Crystal record: In3GaAlSb5 (Pm)

In3GaAlSb5 was derived from Ga4AlSb5 (R3m; itself made from GaSb by substitution) by replacing 75% of the Ga by In in an ordered pattern.

VASP relaxed the cell in r2SCAN, with PBE PAW potentials (Al, Ga_d, In_d, Sb), a 450 eV cutoff, Gaussian smearing of 0.02 eV. That geometry also served for the hybrid HSE06 (VASP). A copy was also relaxed with PBE (VASP).

Computing times, on virtual CPUs of a shared server
Method | k-points | One run
r2SCAN (VASP) | 5×3×1 | not given
r2SCAN (GPAW) | 5×3×1 | 29 min on 8 CPUs
PBE (VASP) | 5×3×1 | not given
r2SCAN+D3(BJ) (VASP) | 5×3×1 | not given
HSE06 (VASP) | 3×2×1 | not given
One run is the wall time to compute the 20-atom cell from scratch, at fixed geometry with those k-points, plus any analysis of its bands, orbitals and charges, which differs between methods.

The crystal is monoclinic (Pm). Its primitive cell in POSCAR format:
In3GaAlSb5
1.0
-2.267 -3.9266 0
6.7797 -3.9143 0.0006
-2.2587 1.3041 18.4321
Al In Ga Sb
2 6 2 10
Direct
0.5 0.9001 0.1994
0 0.4005 0.1998
0 0.9969 0.0014
0.5 0.5021 0.0021
0.5 0.1001 0.7973
0.5 0.699 0.6023
0 0.8032 0.3997
0.5 0.2988 0.3986
0 0.5955 0.7997
0 0.2043 0.5999
0.5 0.1503 0.9499
0 0.6448 0.9444
0 0.26 0.7448
0.5 0.7377 0.7553
0 0.8648 0.5532
0.5 0.3398 0.5518
0.5 0.9479 0.3435
0 0.4502 0.3451
0 0.0514 0.1557
0.5 0.5528 0.156

At 0 K, the machine-learned potential PET-OMAD-S finds no imaginary vibration in a supercell of 40 atoms. Its r2SCAN energy of mixing from Ga4AlSb5 and In4AlSb5 in the Cm structure is +8 meV/atom.

Band gap (eV): r2SCAN gives 0.26, HSE06 gives 0.60, PBE gives 0.00
Formation energy (eV/atom): r2SCAN gives −0.223, PBE gives −0.120
Volume per atom (Å³): r2SCAN gives 32.71, PBE gives 33.94

The r2SCAN gap is so narrow that the bands may be crossed or inverted.